Relaxed structures: MgZn5As4

In MgZn5As4, every As atom was replaced by P, Sb or Bi. Each began in the structure of MgZn5As4, and the atoms and the lattice relaxed within its symmetry.

MgZn5P4 (P-42m), held on the lattice of MgZn5As4, relaxed in PBE (VASP):
{"group": "P-42m", "cell": {"a": 6.019, "c": 5.939}, "sites": [["Mg", "1c", 0, 0, 0.5], ["P", "4n", 0.2563, 0.2563, 0.7533], ["Zn", "1d", 0.5, 0.5, 0], ["Zn", "2e", 0, 0.5, 0], ["Zn", "2f", 0, 0.5, 0.5]]}
